Crystal record: Ca2Au (Cmce)

This crystal was derived from Ba2Au (Cmce) by replacing Ba by Ca.

How was it computed?
r2SCAN: meta-GGA DFT (our DFT code), gave the structure
HSE06: hybrid DFT (our DFT code), relaxed for itself
PBEsol: plane-wave DFT (our DFT code), relaxed for itself
PET-MAD-S 1.6: machine-learned potential, relaxed for itself

Computing times, on virtual CPUs of a shared AMD EPYC server
Method | k-points | One run
r2SCAN (our DFT code) | 10×10×3 | 52 s on 1 CPU
PBEsol (our DFT code) | 10×10×3 | 32 s on 1 CPU
v2-sregTM (VASP) | 10×10×3 | not given
TPSS (VASP) | 10×10×3 | not given
HSE06 (our DFT code) | 8×8×3 | 35 s on 6 CPUs
PET-MAD-S 1.6 | n/a | under 1 s on 1 CPU
One run is the wall time to compute the 6-atom cell from scratch, at fixed geometry with those k-points, plus any analysis of its bands, orbitals and charges, which differs between methods.

HSE06 tends to make a metal's bands too wide and its moments too large, so a GGA is often nearer to measurement. The density of states is a broadened average over interpolated bands, and can be 20% or more from the value at the Fermi level itself.

Where are the atoms?
data_Ca2Au
_symmetry_space_group_name_H-M 'Cmce'
_symmetry_Int_Tables_number 64
_cell_length_a 4.436
_cell_length_b 7.049
_cell_length_c 13.062
_cell_angle_alpha 90
_cell_angle_beta 90
_cell_angle_gamma 90
loop_
_atom_site_label
_atom_site_fract_x
_atom_site_fract_y
_atom_site_fract_z
Ca1 0 0.3451 0.1242
Au1 0 0 0

What is known of its stability?
At 0 K, r2SCAN finds a vibration that is very soft or unstable.

What does the calculation predict?
Formation energy (eV/atom): r2SCAN gives −0.523, HSE06 gives −0.446, PBEsol gives −0.456, PET-MAD-S 1.6 gives −0.516
Volume per atom (Å³): r2SCAN gives 34.03, HSE06 gives 34.59, PBEsol gives 32.67, PET-MAD-S 1.6 gives 33.08
Density of states at E_F (states/eV per atom): r2SCAN gives 0.74, HSE06 gives 0.61, PBEsol gives 0.79
Highest phonon at Γ (cm⁻¹): r2SCAN gives 175, HSE06 gives 174, PBEsol gives 178, PET-MAD-S 1.6 gives 172

It has no band gap in r2SCAN, and the states at the Fermi level are mainly Ca s, Ca d and Ca p. It has none in HSE06 either. Local-orbital AM05 in the program SIESTA has no result, as it relaxes the crystal to another structure.